Computed properties of InAl2SbAs2 (Immm)

This crystal was modelled from GaAl2PAs2 (Immm; itself made from AlAs by substitution) by replacing Ga by In, then replacing P by Sb.

We optimised the atoms and lattice with plane-wave PBEsol in our DFT code, keeping the symmetry. For comparison we relaxed it with the hybrid HSE06 (our DFT code), the hybrid HISS+SOC (our DFT code) and the machine-learned potential PET-OMAD-S.

Computing times, on virtual CPUs of a shared AMD EPYC server
Method | k-points | One run
PBEsol (our DFT code) | 11×11×11 | 87 s on 1 CPU
r2SCAN-L (VASP) | 11×11×11 | not given
r2SCAN (our DFT code) | 11×11×11 | 66 s on 1 CPU
HISS+SOC (our DFT code) | 9×9×9 | 3.3 min on 16 CPUs
HSE06 (our DFT code) | 9×9×9 | 39 s on 12 CPUs
RPA@r2SCAN (VASP) | n/a | not given
PET-OMAD-S | n/a | under 1 s on 1 CPU
One run is the wall time to compute the 6-atom cell from scratch, at fixed geometry with those k-points, plus any analysis of its bands, orbitals and charges, which differs between methods. The RPA's time for a cell covers about twenty starts of its program, on the primitive cell and several k-meshes, which count as one run.

A machine-learned potential finds that this structure, once disturbed, distorts and gains at least 82 meV per atom. HSE06 tends to make a metal's bands too wide and its moments too large, so a GGA is often nearer to measurement. HISS+SOC tends to make a metal's bands too wide and its moments too large, so a GGA is often nearer to measurement. HISS is a doubly range-separated hybrid on PBE, with exact exchange only at middle range. The density of states is a broadened average over interpolated bands, and can be 20% or more from the value at the Fermi level itself.

Method | Formation energy (eV/atom) | Volume per atom (Å³) | Density of states at E_F (states/eV per atom) | Highest phonon at Γ (cm⁻¹)
PBEsol | −0.072 | 21.47 | 0.47 | 249
HSE06 | −0.099 | 21.70 | 0.35 | 259
HISS+SOC | n/a | 21.47 | 0.30 | n/a
PET-OMAD-S | −0.070 | 21.43 | n/a | 250

It has no band gap in PBEsol, and the states at the Fermi level are mainly As p and Sb p. It has none in HISS+SOC or HSE06 either.

At 0 K, PBEsol finds it unstable, with imaginary vibration at the zone centre (down to 99i cm⁻¹). The RPA's numerical error is about 5 meV per atom in a crystal with a clear gap and 15 in one without, or at times three times that, so it doesn't resolve smaller differences. In RPA@r2SCAN (VASP), at the PBEsol geometry and so with some strain energy, this crystal's formation energy from the elements is −0.134 eV/atom.

The crystal is orthorhombic (Immm). Its primitive cell in extended XYZ format, in Å:
6
Lattice="-3.8027 0 0 0 5.6129 0 1.9013 -2.8065 -6.0361" pbc="T T T"
Al 0 2.806 -3.814
Al -1.901 0 -2.222
Sb 0 0 0
In 0 2.806 0
As 0 0 -3.9
As -1.901 2.806 -2.136